Pt4CoRhCu8 (P2/m)

This crystal was derived from Pt2NiCu4 (R-3m; itself made from Cu by substitution) by replacing 50% of the Ni by Co in an ordered pattern, then replacing Ni by Rh.

Method
The geometry is from PBEsol (VASP, 500 eV cutoff) under symmetry constraints. Single-point runs followed with r2SCAN (VASP). Values from the machine-learned potential MACE-MPA-0 follow a separate relaxation.

Computing times, on virtual CPUs of a shared Intel Xeon server
Method | k-points | One run
PBEsol (VASP) | 11×7×2 | not given
r2SCAN (VASP) | 11×7×2 | not given
MACE-MPA-0 | n/a | under 1 s on 1 CPU
PBEsol+DMFT (w2dynamics) | 14×8×2 | 12 min on 16 CPUs
One run is the wall time to compute the 14-atom cell from scratch, at fixed geometry with those k-points, plus any analysis of its bands, orbitals and charges, which differs between methods. DMFT's k-points and times are for primitive cells, which can have fewer atoms, and one run covers its bands and all the iterations of its loop.

The density of states is a broadened average over interpolated bands, and can be 20% or more from the value at the Fermi level itself. The spins were started parallel, and another order may lie lower.

Structure
The crystal is monoclinic (P2/m). Its primitive cell in POSCAR format:
Pt4CoRhCu8
1.0
-1.3299 -2.3034 0
-3.9595 2.286 0.0145
1.3597 -0.785 -14.6986
Co Rh Cu Pt
1 1 8 4
Direct
0.5 0 0.5
0 0.5 0.5
0 0.7937 0.3622
0.5 0.2836 0.3607
0 0.2063 0.6378
0.5 0.7164 0.6393
0.5 0.1452 0.9333
0 0.644 0.9331
0.5 0.8548 0.0667
0 0.356 0.0669
0 0.0717 0.2136
0.5 0.572 0.2143
0 0.9283 0.7864
0.5 0.428 0.7857

Stability
At 0 K, MACE-MPA-0 finds no imaginary vibration at the zone centre.

Properties
Formation energy (eV/atom): PBEsol gives −0.036, MACE-MPA-0 gives −0.057
Spin moment per atom (μB): PBEsol gives 0.15, r2SCAN gives 0.19
Volume per atom (Å³): PBEsol gives 12.76, MACE-MPA-0 gives 13.41
Bulk modulus (GPa): MACE-MPA-0 gives 181
Density of states within 0.4 eV of E_F (states/eV per atom): PBEsol gives 0.63, r2SCAN gives 0.48

It has no band gap in PBEsol. Dynamical mean-field theory (PBEsol+DMFT in w2dynamics; U = 7.3 eV and J = 0.88 eV on Co d; U = 4.5 eV and J = 0.67 eV on Rh d) describes the paramagnet at 600 K. Such results depend on U and J. The paramagnet is a metal whose quasiparticles are damped, so its mass enhancement is rough. It has a mass enhancement of 2.5 and unscreened d moments of up to 1.4 μB.